Orthorhombic Ba2SrCaO8 from first principles

This crystal was derived from BaO2 (I4/mmm) by replacing 50% of the Ba by Sr in an ordered pattern, then replacing 50% of the Sr by Ca in an ordered pattern.

The geometry is from r2SCAN (our DFT code, 500 eV cutoff) under symmetry constraints. Single-point runs followed with the hybrid HSE06 (our DFT code). Values from PBEsol (our DFT code) follow a separate relaxation.

Computing times, on virtual CPUs of a shared AMD EPYC server
Method | k-points | One run
r2SCAN (our DFT code) | 6×6×6 | 2.6 min on 1 CPU
PBEsol (our DFT code) | 6×6×6 | 56 s on 1 CPU
r2SCAN (our DFT code, second run) | 6×6×6 | 54 s on 1 CPU
HLE17 (VASP) | 6×6×6 | not given
HSE06 (our DFT code) | 3×3×3 | 64 s on 1 CPU
DD-RSH-CAM (VASP) | 3×3×3 | not given
RPA@r2SCAN (VASP) | n/a | not given
One run is the wall time to compute the 12-atom cell from scratch, at fixed geometry with those k-points, plus any analysis of its bands, orbitals and charges, which differs between methods. One run of DD-RSH-CAM (VASP) leaves out the run for its permittivity. The RPA's time for a cell covers about twenty starts of its program, on the primitive cell and several k-meshes, which count as one run.

A machine-learned potential finds that this structure, once disturbed, distorts and gains at least 74 meV per atom.

The crystal is orthorhombic (Immm). Its primitive cell in extended XYZ format, in Å:
12
Lattice="0 0 5.1515 0 -6.7552 0 5.1627 -3.3776 2.5758" pbc="T T T"
O 0 -0.747 2.576
O 0 -4.126 0
O 2.401 -7.494 5.152
O 2.762 -4.117 2.576
O 0 -6.009 2.576
O 0 -2.629 0
O 2.401 -6.016 5.152
O 2.762 -2.639 2.576
Ca 0 0 0
Sr 0 -3.378 2.576
Ba 2.585 -3.378 5.152
Ba 2.577 -6.755 2.576

Property | r2SCAN | HSE06 | PBEsol
Band gap (eV) | 3.15 | 4.34 | 2.49
Formation energy (eV/atom) | −2.014 | n/a | −1.914
Volume per atom (Å³) | 14.97 | n/a | 14.56
Harmonic-mean electron mass (m_e) | 0.661 | n/a | 0.657

In r2SCAN the gap is direct in this ordered cell; the valence edge is mainly O p; the conduction edge is mainly Ba d, Sr d and Ca d. The hybrid DD-RSH-CAM in the program VASP disagrees on the band gap, giving 6.43 eV.

At 0 K, r2SCAN finds it unstable, with imaginary vibration at the zone centre (down to 225i cm⁻¹). The RPA's numerical error is about 5 meV per atom in a crystal with a clear gap and 15 in one without, or at times three times that, so it doesn't resolve smaller differences. In RPA@r2SCAN (VASP), at the r2SCAN geometry, this crystal's formation energy from the elements is −2.076 eV/atom.